Ta2HfNbCo6Ge2 (P3m1)

This crystal was modelled from TaNbCo3Ga (P-6m2; itself made from Nb2Co3Ga by substitution) by replacing 50% of the Nb by Hf in an ordered pattern, then replacing Ga by Ge.

We optimised the atoms and lattice with plane-wave PBE in GPAW, keeping the symmetry. We then ran r2SCAN (VASP) on the result. For comparison we relaxed it with the machine-learned potential MACE-MPA-0.

Computing times, on virtual CPUs of a shared server
Method | k-points | One run
PBE (GPAW) | 7×7×4 | 86 s on 8 CPUs
r2SCAN (VASP) | 7×7×4 | not given
MACE-MPA-0 | n/a | under 1 s on 1 CPU
One run is the wall time to compute the 12-atom cell from scratch, at fixed geometry with those k-points, plus any analysis of its bands, orbitals and charges, which differs between methods.

The density of states is a broadened average over interpolated bands, and can be 20% or more from the value at the Fermi level itself. The properties listed below are for a state with no moment on Co.

The crystal is trigonal, P3m1 (No. 156), with a = 4.926 Å, c = 7.681 Å. Its sites are Co 3d (0.1719, 0.3437, 0.999), 3d (0.3426, 0.1713, 0.501); Ge 1a (0, 0, 0.250), 1a (0, 0, 0.751); Hf 1c (2/3, 1/3, 0.183); Nb 1c (2/3, 1/3, 0.802); Ta 1b (1/3, 2/3, 0.320), 1b (1/3, 2/3, 0.694).

Property | Method and value
Formation energy (eV/atom) | PBE gives −0.371, MACE-MPA-0 gives −0.375
Volume per atom (Å³) | PBE gives 13.45, MACE-MPA-0 gives 13.38
Bulk modulus (GPa) | MACE-MPA-0 gives 199
Density of states within 0.4 eV of E_F (states/eV per atom) | PBE gives 1.11, r2SCAN gives 1.01

It has no band gap in PBE.

At 0 K, MACE-MPA-0 finds no imaginary vibration in a supercell of 48 atoms.